Crystal record: WVP2 (P21/m)

WVP2 was derived from WMoP2 (P21/m; itself made from WP by substitution) by replacing Mo by V.

How was it computed?
The geometry is from r2SCAN (VASP, 500 eV cutoff) under symmetry constraints. Values from PBEsol (GPAW) and the machine-learned potential PET-OMat-S follow a separate relaxation.

Computing times, on virtual CPUs of a shared Intel Xeon server
Method | k-points | One run
r2SCAN (VASP) | 6×11×6 | not given
r2SCAN (GPAW) | 6×11×6 | 3.6 min on 8 CPUs
PBEsol (GPAW) | 6×11×6 | 2.4 min on 4 CPUs
PET-OMat-S | n/a | under 1 s on 1 CPU
One run is the wall time to compute the 8-atom cell from scratch, at fixed geometry with those k-points, plus any analysis of its bands, orbitals and charges, which differs between methods.

The formation energy's elemental references include orthorhombic P. The density of states is a broadened average over interpolated bands, and can be 20% or more from the value at the Fermi level itself.

Where are the atoms?
{"space_group": "P21/m (No. 11)", "abc_angstrom": [5.582, 3.248, 6.166], "angles": [90, 90.08, 90], "sites": [["P", "2e", 0.6794, 0.25, 0.4295], ["P", "2e", 0.1999, 0.25, 0.0665], ["V", "2e", 0.4914, 0.75, 0.1893], ["W", "2e", 0.0084, 0.25, 0.6889]]}

What does the calculation predict?
Method | Formation energy (eV/atom) | Volume per atom (Å³) | Bulk modulus (GPa) | Density of states at E_F (states/eV per atom)
r2SCAN | −0.654 | 13.97 | n/a | 0.59
PBEsol | −0.713 | 13.68 | n/a | 0.58
PET-OMat-S | −0.618 | 14.06 | 189 | n/a

It has no band gap in r2SCAN, and the states at the Fermi level are mainly V d and W d.

What is known of its stability?
At 0 K, PET-OMat-S finds no imaginary vibration in a supercell of 16 atoms.